Relaxed structures: AgBiSCl2

In AgBiSCl2, every Cl atom was replaced by F or Br. Each began in the structure of AgBiSCl2, and the atoms and the lattice relaxed within its symmetry.

AgBiSCl2 (Cmcm), relaxed in r2SCAN (VASP):
{"group": "Cmcm", "cell": {"a": 4.02, "b": 13.839, "c": 8.73}, "sites": [["Ag", "4a", 0, 0, 0], ["Bi", "4c", 0, 0.291, 0.75], ["Cl", "8f", 0, 0.3426, 0.0618], ["S", "4c", 0, 0.0811, 0.25]]}

AgBiSCl2 (Cmcm), relaxed in LDA (GPAW):
{"group": "Cmcm", "cell": {"a": 3.946, "b": 13.199, "c": 8.549}, "sites": [["Ag", "4a", 0, 0, 0], ["Bi", "4c", 0, 0.2845, 0.75], ["Cl", "8f", 0, 0.3442, 0.0644], ["S", "4c", 0, 0.0798, 0.25]]}

AgBiSF2 (Cmcm), relaxed in r2SCAN (VASP) (doubtful: two programs disagree under PBEsol):
{"group": "Cmcm", "cell": {"a": 3.831, "b": 14.035, "c": 7.288}, "sites": [["Ag", "4a", 0, 0, 0], ["Bi", "4c", 0, 0.2607, 0.75], ["F", "8f", 0, 0.3082, 0.0615], ["S", "4c", 0, 0.1035, 0.25]]}

AgBiSF2 (Cmcm), relaxed in PBEsol (VASP) (doubtful: two programs disagree under PBEsol):
{"group": "Cmcm", "cell": {"a": 3.807, "b": 13.977, "c": 7.242}, "sites": [["Ag", "4a", 0, 0, 0], ["Bi", "4c", 0, 0.2606, 0.25], ["F", "8f", 0, 0.3084, 0.5631], ["S", "4c", 0, 0.1022, 0.75]]}

AgBiSF2 (Cmcm), relaxed in LDA (GPAW):
{"group": "Cmcm", "cell": {"a": 3.775, "b": 13.488, "c": 7.172}, "sites": [["Ag", "4a", 0, 0, 0], ["Bi", "4c", 0, 0.2554, 0.75], ["F", "8f", 0, 0.3098, 0.0607], ["S", "4c", 0, 0.1037, 0.25]]}

AgBiSBr2 (Cmcm), relaxed in PBEsol (VASP):
{"group": "Cmcm", "cell": {"a": 4.045, "b": 13.803, "c": 9.002}, "sites": [["Ag", "4a", 0, 0, 0], ["Bi", "4c", 0, 0.2952, 0.75], ["Br", "8f", 0, 0.3491, 0.0658], ["S", "4c", 0, 0.0765, 0.25]]}

AgBiSBr2 (Cmcm), relaxed in LDA (GPAW):
{"group": "Cmcm", "cell": {"a": 4.013, "b": 13.519, "c": 8.921}, "sites": [["Ag", "4a", 0, 0, 0], ["Bi", "4c", 0, 0.2935, 0.75], ["Br", "8f", 0, 0.35, 0.0665], ["S", "4c", 0, 0.0758, 0.25]]}

AgBiSBr2 (Cmcm), held on the lattice of AgBiSCl2, relaxed in r2SCAN (VASP):
{"group": "Cmcm", "cell": {"a": 4.02, "b": 13.839, "c": 8.73}, "sites": [["Ag", "4a", 0, 0, 0], ["Bi", "4c", 0, 0.2934, 0.75], ["Br", "8f", 0, 0.3493, 0.0678], ["S", "4c", 0, 0.0798, 0.25]]}

AgBiSBr2 (Cmcm), held on the lattice of AgBiSCl2, relaxed in PBEsol (VASP):
{"group": "Cmcm", "cell": {"a": 3.982, "b": 13.572, "c": 8.603}, "sites": [["Ag", "4a", 0, 0, 0], ["Bi", "4c", 0, 0.2892, 0.75], ["Br", "8f", 0, 0.3502, 0.069], ["S", "4c", 0, 0.0795, 0.25]]}

AgBiSBr2 (Cmcm), held on the lattice of AgBiSCl2, relaxed in LDA (GPAW):
{"group": "Cmcm", "cell": {"a": 3.946, "b": 13.205, "c": 8.548}, "sites": [["Ag", "4a", 0, 0, 0], ["Bi", "4c", 0, 0.2872, 0.75], ["Br", "8f", 0, 0.3514, 0.0691], ["S", "4c", 0, 0.0786, 0.25]]}
